Monoclinic LuTaSe4 from first principles

This crystal was built from LuNbO4 (C2/c) by replacing O by Se, then replacing Nb by Ta.

Method
The geometry is from r2SCAN (500 eV cutoff) under symmetry constraints. Values from the hybrid HSE06, PBEsol and the machine-learned potential PET-OMat-S follow a separate relaxation.

Computing times, on virtual CPUs of a shared AMD EPYC server
Method | k-points | One run
r2SCAN | 5×5×6 | 1.8 min on 2 CPUs
PBEsol | 5×5×6 | 2.1 min on 1 CPU
HSE06 | 5×5×6 | 3.4 min on 16 CPUs
PET-OMat-S | n/a | under 1 s on 1 CPU
One run is the wall time to compute the 12-atom cell from scratch, at fixed geometry with those k-points, plus any analysis of its bands, orbitals and charges, which differs between methods.

The density of states is a broadened average over interpolated bands, and can be 20% or more from the value at the Fermi level itself.

Properties
Property | r2SCAN | HSE06 | PBEsol | PET-OMat-S
Band gap (eV) | 0.26 | 0.50 | 0.00 | n/a
Formation energy (eV/atom) | −1.227 | −1.199 | −1.039 | −1.036
Volume per atom (Å³) | 24.24 | 24.24 | 23.29 | 24.51
Bulk modulus (GPa) | n/a | n/a | 71 | 59
Density of states within 0.4 eV of E_F (states/eV per atom) | n/a | n/a | 0.11 | n/a
Shear modulus (GPa) | n/a | n/a | 31 | 26
Debye temperature from elasticity (K) | n/a | n/a | 230 | 211

Stability
At 0 K, r2SCAN finds no imaginary vibration at the zone centre.

Structure
data_LuTaSe4
_symmetry_space_group_name_H-M 'C2/c'
_symmetry_Int_Tables_number 15
_cell_length_a 8.103
_cell_length_b 14.054
_cell_length_c 6.376
_cell_angle_alpha 90
_cell_angle_beta 126.76
_cell_angle_gamma 90
loop_
_atom_site_label
_atom_site_fract_x
_atom_site_fract_y
_atom_site_fract_z
Se1 0.1339 0.2912 0.1228
Se2 0.2406 0.0349 0.2593
Ta1 0 0.4154 0.25
Lu1 0 0.1294 0.75